Relaxed structures: CoNiCu2

In CoNiCu2, every Co atom was replaced by Ag or Pt. Each began in the structure of CoNiCu2, and the atoms and the lattice relaxed within its symmetry.

AgNiCu2 (R-3m), held on the lattice of CoNiCu2, relaxed in PBEsol (VASP):
{"group": "R-3m", "cell": {"a": 2.469, "c": 24.615}, "sites": [["Ag", "3a", 0, 0, 0], ["Cu", "6c", 0, 0, 0.2444], ["Ni", "3b", 0, 0, 0.5]]}
